Orthorhombic Pb4CGe3 from first principles

Pb4CGe3 was built from Si4CGe3 (Amm2; itself made from SiGe by substitution) by replacing Si by Pb.

The geometry is from PBEsol (GPAW, 550 eV cutoff) under symmetry constraints. Values from the machine-learned potential MACE-MPA-0 follow a separate relaxation.

Computing times, on virtual CPUs of a shared server
Method | k-points | One run
PBEsol (GPAW) | 8×5×5 | 3 min on 4 CPUs
TPSS (VASP) | 8×5×5 | not given
MACE-MPA-0 | n/a | under 1 s on 1 CPU
One run is the wall time to compute the 8-atom cell from scratch, at fixed geometry with those k-points, plus any analysis of its bands, orbitals and charges, which differs between methods.

The density of states is a broadened average over interpolated bands, and can be 20% or more from the value at the Fermi level itself. The formation energy's elemental references include diamond-cubic C.

The crystal is orthorhombic (Amm2). Its primitive cell in fractional coordinates:
a, b, c = 4.258, 7.45, 7.45 Å; α, β, γ = 70.61°, 90°, 90°
C 0.5 0.8727 0.8727
Pb 0 0.9743 0.9743
Pb 0.5 0.9849 0.5385
Pb 0 0.5061 0.5061
Pb 0.5 0.5385 0.9849
Ge 0 0.8834 0.3672
Ge 0 0.3672 0.8834
Ge 0.5 0.373 0.373

Formation energy (eV/atom): PBEsol gives 0.660, MACE-MPA-0 gives 0.595
Volume per atom (Å³): PBEsol gives 27.86, MACE-MPA-0 gives 28.40
Bulk modulus (GPa): MACE-MPA-0 gives 43
Density of states at E_F (states/eV per atom): PBEsol gives 0.27
Highest phonon at Γ (cm⁻¹): MACE-MPA-0 gives 352

It has no band gap in PBEsol, and the states at the Fermi level are mainly Ge p and Pb p.

At 0 K, local-orbital PBE in the program CP2K finds no imaginary vibration at the zone centre. In PBEsol it is unstable against its elements.